Relaxed structures: Cs2WBr6

Films of Cs2WBr6 with (111) faces were cut to different thicknesses. Each has the bulk's composition, and bare surfaces. The in-plane lattice was held at the bulk's, and all atoms relaxed.

Cs2WBr6 (Fm-3m), relaxed in r2SCAN (our DFT code):
{"group": "Fm-3m", "cell": {"a": 10.768}, "sites": [["Br", "24e", 0, 0, 0.2355], ["Cs", "8c", 0.25, 0.25, 0.25], ["W", "4a", 0, 0, 0]]}

Cs2WBr6 (Fm-3m), relaxed in PBEsol (Quantum ESPRESSO):
{"group": "Fm-3m", "cell": {"a": 10.536}, "sites": [["Br", "24e", 0, 0, 0.2392], ["Cs", "8c", 0.25, 0.25, 0.25], ["W", "4a", 0, 0, 0]]}

Cs2WBr6 (Fm-3m), relaxed in r2SCAN+D3(BJ)-ATM (our DFT code):
{"group": "Fm-3m", "cell": {"a": 10.648}, "sites": [["Br", "24e", 0, 0, 0.2379], ["Cs", "8c", 0.25, 0.25, 0.25], ["W", "4a", 0, 0, 0]]}

The (111) surface of Cs2WBr6 (Fm-3m), 6.1 Å film, relaxed in r2SCAN (our DFT code):
9
Lattice="7.6161 0 0 -3.8081 6.5958 0 0 0 16.0465" pbc="T T F"
Cs 0 0 6.595
Br -1.794 3.361 6.557
Br 1.794 3.361 6.557
Br 0 6.469 6.557
W 0 4.397 8.023
Cs 3.808 2.199 9.451
Br 0 2.325 9.49
Br -1.794 5.433 9.49
Br 1.794 5.433 9.49

The (111) surface of Cs2WBr6 (Fm-3m), 6.1 Å film, relaxed in PBEsol (Quantum ESPRESSO):
9
Lattice="7.4496 0 0 -3.7248 6.4515 0 0 0 16.0465" pbc="T T F"
Cs 0 0 6.624
Br -1.784 3.271 6.566
Br 1.784 3.271 6.566
Br 0 6.36 6.566
W 0 4.301 8.023
Cs 3.725 2.151 9.422
Br 0 2.242 9.48
Br -1.784 5.331 9.48
Br 1.784 5.331 9.48

The (111) surface of Cs2WBr6 (Fm-3m), 12.2 Å film, relaxed in r2SCAN (our DFT code):
18
Lattice="7.6161 0 0 -3.8081 6.5958 0 0 0 22.1394" pbc="T T F"
Cs 0 0 6.523
Br -1.797 3.36 6.492
Br 1.797 3.36 6.492
Br 0 6.472 6.492
W 0 4.397 7.947
Br 0 2.329 9.423
Br -1.791 5.431 9.423
Br 1.791 5.431 9.423
Cs 3.808 2.199 9.505
Cs 0 4.397 12.634
Br 2.017 1.165 12.716
Br 5.599 1.165 12.716
Br 3.808 4.267 12.716
W 3.808 2.199 14.192
Cs 0 0 15.616
Br 3.808 0.124 15.647
Br 2.011 3.236 15.647
Br 5.605 3.236 15.647

The (111) surface of Cs2WBr6 (Fm-3m), 12.2 Å film, relaxed in PBEsol (Quantum ESPRESSO):
18
Lattice="7.4496 0 0 -3.7248 6.4515 0 0 0 22.1394" pbc="T T F"
Cs 0 0 6.611
Br -1.785 3.271 6.569
Br 1.785 3.271 6.569
Br 0 6.362 6.569
W 0 4.301 8.021
Br 0 2.245 9.481
Cs 3.725 2.151 9.531
Br -1.781 5.329 9.481
Br 1.781 5.329 9.481
Cs 0 4.301 12.608
Br 1.944 1.122 12.659
Br 5.506 1.122 12.659
Br 3.725 4.207 12.659
W 3.725 2.151 14.119
Cs 0 0 15.528
Br 3.725 0.09 15.571
Br 1.94 3.181 15.571
Br 5.509 3.181 15.571

The (111) surface of Cs2WBr6 (Fm-3m), 18.3 Å film, relaxed in r2SCAN (our DFT code):
27
Lattice="7.6161 0 0 -3.8081 6.5958 0 0 0 28.2323" pbc="T T F"
Br -1.797 3.36 6.43
Br 1.797 3.36 6.43
Br 0 6.472 6.43
Cs 0 0 6.457
W 0 4.397 7.885
Cs 3.808 2.199 9.447
Br 0 2.329 9.36
Br -1.791 5.431 9.36
Br 1.791 5.431 9.36
Cs 0 4.397 12.566
Br 2.014 1.163 12.652
Br 5.602 1.163 12.652
Br 3.808 4.27 12.652
W 3.808 2.199 14.116
Br 3.808 0.128 15.581
Br 2.014 3.234 15.581
Br 5.602 3.234 15.581
Cs 0 0 15.667
Cs 3.808 2.199 18.785
Br 0 2.068 18.872
Br -2.017 5.562 18.872
Br 2.017 5.562 18.872
W 0 0 20.347
Br 1.797 1.037 21.802
Br 5.819 1.037 21.802
Cs 0 4.397 21.775
Br 3.808 4.521 21.802

The (111) surface of Cs2WBr6 (Fm-3m), 18.3 Å film, relaxed in PBEsol (Quantum ESPRESSO):
27
Lattice="7.4496 0 0 -3.7248 6.4515 0 0 0 28.2323" pbc="T T F"
Cs 0 0 6.62
Br -1.784 3.271 6.575
Br 1.784 3.271 6.575
Br 0 6.362 6.575
W 0 4.301 8.026
Br 0 2.245 9.486
Cs 3.725 2.151 9.543
Br -1.781 5.329 9.486
Br 1.781 5.329 9.486
Cs 0 4.301 12.601
Br 1.943 1.122 12.66
Br 5.507 1.122 12.66
Br 3.725 4.208 12.66
W 3.725 2.151 14.116
Cs 0 0 15.632
Br 3.725 0.093 15.572
Br 1.943 3.179 15.572
Br 5.507 3.179 15.572
Br 0 2.056 18.746
Cs 3.725 2.151 18.689
Br -1.944 5.423 18.746
Br 1.944 5.423 18.746
W 0 0 20.206
Cs 0 4.301 21.613
Br 1.784 1.03 21.658
Br 5.665 1.03 21.658
Br 3.725 4.391 21.658

The (111) surface of Cs2WBr6 (Fm-3m), 18.3 Å film, relaxed in r2SCAN+D3(BJ)-ATM (our DFT code):
27
Lattice="7.5288 0 0 -3.7644 6.5201 0 0 0 28.2323" pbc="T T F"
Cs 0 0 6.501
Br -1.793 3.311 6.492
Br 1.793 3.311 6.492
Br 0 6.417 6.492
W 0 4.347 7.952
Br 0 2.28 9.421
Br -1.79 5.38 9.421
Br 1.79 5.38 9.421
Cs 3.764 2.173 9.499
Cs 0 4.347 12.581
Br 1.973 1.139 12.653
Br 5.556 1.139 12.653
Br 3.764 4.242 12.653
W 3.764 2.173 14.116
Br 3.764 0.105 15.58
Br 1.973 3.208 15.58
Br 5.556 3.208 15.58
Cs 0 0 15.651
Cs 3.764 2.173 18.733
Br 0 2.067 18.811
Br -1.975 5.487 18.811
Br 1.975 5.487 18.811
W 0 0 20.281
Br 1.793 1.035 21.74
Br 5.736 1.035 21.74
Cs 0 4.347 21.732
Br 3.764 4.45 21.74
